Computed properties of Mg3Nb2S8 (C2/m)

This crystal was modelled from Mg3Nb2O8 (C2/m) by replacing O by S.

We optimised the atoms and lattice with plane-wave HSE06 in VASP, keeping the symmetry. For comparison we relaxed it with r2SCAN (VASP) and the machine-learned potential SevenNet-l3i5.

Computing times, on virtual CPUs of a shared Intel Xeon server
Method | k-points | One run
HSE06 (VASP) | 3×3×3 | 13 min on 16 CPUs
r2SCAN (VASP) | 4×4×4 | 6 min on 2 CPUs
TPSS (VASP) | 4×4×4 | 16 min on 1 CPU
r2SCAN-L (VASP) | 4×4×4 | 7.5 min on 1 CPU
SCAN0 (VASP) | 2×2×3 | 4.9 min on 8 CPUs
SevenNet-l3i5 | n/a | under 1 s on 1 CPU
One run is the wall time to compute the 13-atom cell from scratch, at fixed geometry with those k-points, plus any analysis of its bands, orbitals and charges, which differs between methods. Semilocal runs correct the energies, forces and stresses of HSE06 (VASP) for a coarse k-mesh, and a single run's time leaves them out.

The formation energy's elemental references include the S8 molecule. The HSE06 k-mesh is coarse, which can put its gap about 0.05 eV off.

Property | HSE06 | r2SCAN | SevenNet-l3i5
Band gap (eV) | 2.61 | 1.96 | n/a
Formation energy (eV/atom) | −1.107 | −1.227 | −0.993
Volume per atom (Å³) | 22.04 | 22.10 | 22.74
Bulk modulus (GPa) | n/a | n/a | 51
Harmonic-mean electron mass (m_e) | n/a | 2.047 | n/a
Harmonic-mean hole mass (m_e) | n/a | 1.09 | n/a

In HSE06 the gap is indirect; the valence edge is mainly S p. SCAN0 typically makes a semiconductor's gap 0.7 eV too wide. The hybrid SCAN0 in the program VASP disagrees on the band gap, giving 3.54 eV.

At 0 K, SevenNet-l3i5 finds no imaginary vibration in a supercell of 26 atoms.

The crystal is monoclinic (C2/m). Its primitive cell in fractional coordinates:
a, b, c = 7.344, 7.344, 6.426 Å; α, β, γ = 107.04°, 107.04°, 61.58°
S 0.1146 0.1146 0.7384
S 0.8854 0.8854 0.2616
S 0.3745 0.3745 0.2437
S 0.6255 0.6255 0.7563
S 0.8731 0.3791 0.2512
S 0.1269 0.6209 0.7488
S 0.6209 0.1269 0.7488
S 0.3791 0.8731 0.2512
Mg 0 0 0
Mg 0.7418 0.2582 0.5
Mg 0.2582 0.7418 0.5
Nb 0.3145 0.3145 0.8719
Nb 0.6855 0.6855 0.1281

Mg has 6 S at 2.56 to 2.65 Å; Nb has 4 S at 2.25 to 2.37 Å.